Li2CuAgGa4S8 (Amm2)

Li2CuAgGa4S8 was built from LiCuGa2S4 (I-4; itself made from CuInSe2 by substitution) by rearranging the Li and Ga atoms into a pattern of space group I-42m, then replacing 50% of the Cu by Ag in an ordered pattern.

How was it computed?
Structure relaxed by PBEsol in the program GPAW. Also run on that structure: the hybrid HSE06 (VASP). Relaxed separately: the machine-learned potential SevenNet-0.

Computing times, on virtual CPUs of a shared server
Method | k-points | One run
PBEsol (GPAW) | 4×4×3 | 2.7 min on 2 CPUs
rSCAN (VASP) | 4×4×3 | not given
HSE06 (VASP) | 2×2×2 | not given
SevenNet-0 | n/a | under 1 s on 1 CPU
One run is the wall time to compute the 16-atom cell from scratch, at fixed geometry with those k-points, plus any analysis of its bands, orbitals and charges, which differs between methods.

The formation energy's elemental references include the S8 molecule.

Where are the atoms?
{"space_group": "Amm2 (No. 38)", "abc_angstrom": [7.466, 7.457, 11.377], "angles": [90, 90, 90], "sites": [["Ga", "8f", 0.255, 0.2499, 0.2499], ["S", "4c", 0.2617, 0, 0.3685], ["S", "4c", 0.2597, 0, 0.8722], ["S", "4d", 0, 0.2421, 0.1356], ["S", "4e", 0.5, 0.2433, 0.1239], ["Ag", "2a", 0, 0, 0.4996], ["Cu", "2b", 0.5, 0, 0.9996], ["Li", "2a", 0, 0, 0.9972], ["Li", "2b", 0.5, 0, 0.5033]]}

What is known of its stability?
At 0 K, SevenNet-0 finds no imaginary vibration in a supercell of 64 atoms. Its PBEsol energy of mixing from LiCuGa2S4 and LiAgGa2S4 in the I-42m structure is +5 meV/atom.

What does the calculation predict?
Property | Method and value
Band gap (eV) | PBEsol gives 1.16, HSE06 gives 2.45
Formation energy (eV/atom) | PBEsol gives −0.780, SevenNet-0 gives −0.775
Volume per atom (Å³) | PBEsol gives 19.79, SevenNet-0 gives 20.35
Bulk modulus (GPa) | SevenNet-0 gives 51

In PBEsol the gap is direct in this ordered cell; the valence edge is mainly Cu d and S p; the conduction edge is mainly Ga s and S s.